Relaxed structures: Li3Sb

Biaxial strain was applied to Li3Sb in the (111) plane. Positive strain is tensile. The atoms and the rest of the lattice relaxed, so that the only stress is the imposed one.

Li3Sb (Fm-3m), -2.4% biaxial strain in the (111) plane, relaxed in PBE (VASP):
{"group": "R-3m", "cell": {"a": 4.521, "c": 11.354}, "sites": [["Li", "3b", 0, 0, 0.5], ["Li", "6c", 0, 0, 0.2502], ["Sb", "3a", 0, 0, 0]]}

Li3Sb (Fm-3m), -1.2% biaxial strain in the (111) plane, relaxed in PBE (VASP):
{"group": "R-3m", "cell": {"a": 4.576, "c": 11.349}, "sites": [["Li", "3b", 0, 0, 0.5], ["Li", "6c", 0, 0, 0.2502], ["Sb", "3a", 0, 0, 0]]}

Li3Sb (Fm-3m), +1.2% biaxial strain in the (111) plane, relaxed in PBE (VASP):
{"group": "R-3m", "cell": {"a": 4.688, "c": 11.344}, "sites": [["Li", "3b", 0, 0, 0.5], ["Li", "6c", 0, 0, 0.2497], ["Sb", "3a", 0, 0, 0]]}

Li3Sb (Fm-3m), +2.4% biaxial strain in the (111) plane, relaxed in PBE (VASP):
{"group": "R-3m", "cell": {"a": 4.743, "c": 11.343}, "sites": [["Li", "3b", 0, 0, 0.5], ["Li", "6c", 0, 0, 0.2494], ["Sb", "3a", 0, 0, 0]]}

Li3Sb (Fm-3m), +2.4% biaxial strain in the (111) plane, other dimensions held, relaxed in PBE (VASP):
{"group": "R-3m", "cell": {"a": 4.743, "c": 11.346}, "sites": [["Li", "3b", 0, 0, 0.5], ["Li", "6c", 0, 0, 0.2494], ["Sb", "3a", 0, 0, 0]]}
